InGaBSb3 (Imm2)

InGaBSb3 was built from InGaAlSb3 (Cm; itself made from GaSb by substitution) by rearranging the Ga and In atoms into a pattern of space group Cm, then relaxing it anew from a structure of space group Imm2, then replacing Al by B.

Method
Structure relaxed by PBEsol in the program VASP. Relaxed separately: the machine-learned potential PET-MAD-S 1.6.

Computing times, on virtual CPUs of a shared server
Method | k-points | One run
PBEsol (VASP) | 9×9×9 | 2.6 min on 4 CPUs
r2SCAN (VASP) | 9×9×9 | 3.9 min on 8 CPUs
PET-MAD-S 1.6 | n/a | under 1 s on 1 CPU
One run is the wall time to compute the 6-atom cell from scratch, at fixed geometry with those k-points, plus any analysis of its bands, orbitals and charges, which differs between methods.

The density of states is a broadened average over interpolated bands, and can be 20% or more from the value at the Fermi level itself. The orbitals' densities at the program's own Fermi level add up to more than the PBEsol density of states. Two such values in three are over 10% too low, and some by half.

Structure
The crystal is orthorhombic (Imm2). Its primitive cell in POSCAR format:
InGaBSb3
1.0
-4.1477 0 0
0 4.1675 0
2.0738 -2.0837 -9.1966
B Ga In Sb
1 1 1 3
Direct
0.6627 0.6627 0.3254
0.0105 0.0105 0.021
0.3272 0.3272 0.6545
0.7278 0.2278 0.4555
0.4251 0.9251 0.8502
0.0967 0.5967 0.1934

Properties
Property | Method and value
Formation energy (eV/atom) | PBEsol gives 0.236, PET-MAD-S 1.6 gives 0.121
Volume per atom (Å³) | PBEsol gives 26.49, PET-MAD-S 1.6 gives 26.68
Bulk modulus (GPa) | PET-MAD-S 1.6 gives 58
Density of states at E_F (states/eV per atom) | PBEsol gives 0.09

It has no band gap in PBEsol.

Stability
At 0 K, PET-MAD-S 1.6 finds no imaginary vibration in a supercell of 24 atoms. In PBEsol it is unstable against its elements.